Relaxed structures: InAl5P6

In InAl5P6, one P atom in 12 (next to 3 Al and 1 In) was replaced by Si, Ge or Te. All runs used one cell of 24 atoms, in which the atoms and the lattice relaxed.

InAl5P6 (started in C222), relaxed in SCAN (VASP):
{"group": "P2", "cell": {"a": 5.531, "b": 5.533, "c": 8.743, "beta": 108.44}, "sites": [["Al", "1c", 0.5, 0.5006, 0], ["Al", "2e", 0.169, 0.4998, 0.3387], ["Al", "2e", 0.3327, 0.0004, 0.6643], ["In", "1a", 0, 0.9989, 0], ["P", "1b", 0, 0.2456, 0.5], ["P", "1d", 0.5, 0.7538, 0.5], ["P", "2e", 0.1742, 0.737, 0.8236], ["P", "2e", 0.3495, 0.2633, 0.1757]]}

Ge substituting for P (next to 3 Al and 1 In) in InAl5P6 (C222), 1 in 12, relaxed in r2SCAN (VASP):
24
Lattice="5.5508 -0.0015 5.5539 -5.4948 -0.0096 5.4978 2.7552 -8.4535 0.0225" pbc="T T T"
P 1.415 -1.484 1.45
P 1.319 -6.966 1.467
Al 0.012 -2.869 2.741
Al 2.775 -5.595 2.766
Al 2.765 -0.123 2.803
P -1.429 -1.505 4.046
P -1.294 -6.972 4.068
P 4.24 -6.97 4.084
P 1.405 -4.205 4.146
P 4.109 -1.528 4.132
Al -0.007 -5.555 5.485
Al -2.751 -2.819 5.52
In 0.014 -0.051 5.539
Al 5.562 -5.63 5.558
Al 2.795 -2.879 5.558
P -1.371 -4.198 6.875
P 4.2 -4.237 6.907
Ge 1.304 -6.922 7.034
P 1.497 -1.512 6.991
Al 2.843 -5.541 8.347
Al 0.048 -2.883 8.294
Al 2.809 -0.009 8.297
P 1.431 -4.214 9.729
In 2.81 -8.452 11.062

Ge substituting for P (next to 3 Al and 1 In) in InAl5P6 (C222), 1 in 12, relaxed in PBEsol (VASP):
24
Lattice="5.5454 -0.0022 5.5489 -5.4841 -0.0092 5.4876 2.7521 -8.451 0.024" pbc="T T T"
P 1.407 -1.476 1.445
P 1.32 -6.965 1.465
Al 0.013 -2.87 2.736
Al 2.776 -5.596 2.764
Al 2.766 -0.129 2.801
P -1.42 -1.501 4.042
P -1.292 -6.972 4.062
P 4.237 -6.975 4.08
P 1.407 -4.203 4.138
P 4.111 -1.528 4.133
Al -0.006 -5.553 5.475
Al -2.745 -2.812 5.513
In 0.016 -0.048 5.533
Al 5.557 -5.635 5.55
Al 2.794 -2.88 5.554
P -1.367 -4.194 6.865
P 4.199 -4.239 6.898
Ge 1.304 -6.916 7.025
P 1.495 -1.508 6.979
Al 2.844 -5.539 8.34
Al 0.055 -2.885 8.282
Al 2.809 -0.011 8.287
P 1.435 -4.211 9.719
In 2.81 -8.447 11.047

Te substituting for P (next to 3 Al and 1 In) in InAl5P6 (C222), 1 in 12, relaxed in r2SCAN (VASP):
24
Lattice="5.6005 0.0006 5.6212 -5.5742 -0.0338 5.5949 2.7679 -8.334 0.0315" pbc="T T T"
P 1.31 -6.867 1.508
P 1.417 -1.467 1.484
Al -0.013 -8.339 2.82
Al 2.771 -5.504 2.818
Al -0.016 -2.83 2.795
Al 2.665 -0.148 2.954
P -1.506 -1.511 4.103
P -1.353 -6.905 4.157
P 4.252 -6.822 4.156
P 1.398 -4.134 4.218
P 4.13 -1.493 4.196
In 0.221 -0.248 5.399
Al -0.137 -5.395 5.471
Al 5.599 -5.549 5.647
Al -2.811 -2.804 5.62
Al 2.809 -2.836 5.644
In 8.359 -8.326 5.657
P -1.425 -4.158 7.009
P 4.223 -4.176 7.003
Te 1.362 -6.92 7.068
P 1.504 -1.522 7.138
Al 0.003 -2.854 8.439
Al 2.942 -5.377 8.574
P 1.389 -4.173 9.888

Te substituting for P (next to 3 Al and 1 In) in InAl5P6 (C222), 1 in 12, relaxed in PBEsol (VASP):
24
Lattice="5.5936 0.001 5.616 -5.5709 -0.0313 5.5932 2.7669 -8.3147 0.0285" pbc="T T T"
P 1.313 -6.853 1.503
P 1.414 -1.462 1.477
Al -0.01 -8.32 2.814
Al 2.767 -5.491 2.814
Al -0.015 -2.824 2.792
Al 2.662 -0.145 2.951
P -1.502 -1.507 4.102
P -1.356 -6.901 4.155
P 4.244 -6.806 4.152
P 1.399 -4.122 4.213
P 4.131 -1.486 4.194
In 0.214 -0.241 5.4
Al -0.144 -5.379 5.461
Al 5.594 -5.54 5.641
Al -2.808 -2.796 5.617
Al 2.806 -2.826 5.637
In 8.349 -8.307 5.652
P 4.219 -4.165 6.992
P -1.426 -4.147 7.007
Te 1.363 -6.897 7.062
P 1.498 -1.516 7.13
Al 0 -2.847 8.433
Al 2.943 -5.355 8.573
P 1.382 -4.159 9.882

Te substituting for P (next to 3 Al and 1 In) in InAl5P6 (C222), 1 in 12, relaxed in SCAN (VASP):
24
Lattice="5.5897 0.0018 5.6117 -5.5655 -0.0327 5.5875 2.763 -8.3223 0.0292" pbc="T T T"
In 2.752 -8.303 0.033
P 1.303 -6.857 1.507
P 1.407 -1.457 1.478
Al 2.764 -5.501 2.818
Al -0.01 -2.827 2.794
Al 2.66 -0.152 2.952
P -1.508 -1.514 4.094
P -1.343 -6.896 4.152
P 4.246 -6.814 4.151
P 1.403 -4.129 4.218
P 4.133 -1.488 4.187
In 0.206 -0.241 5.384
Al -0.138 -5.384 5.469
Al 5.591 -5.539 5.636
Al -2.816 -2.794 5.613
Al 2.812 -2.828 5.635
P -1.436 -4.15 6.998
P 4.221 -4.169 6.993
Te 1.358 -6.911 7.059
P 1.495 -1.516 7.114
Al 5.572 -8.332 8.42
Al 0.003 -2.852 8.419
Al 2.938 -5.371 8.559
P 1.386 -4.165 9.868
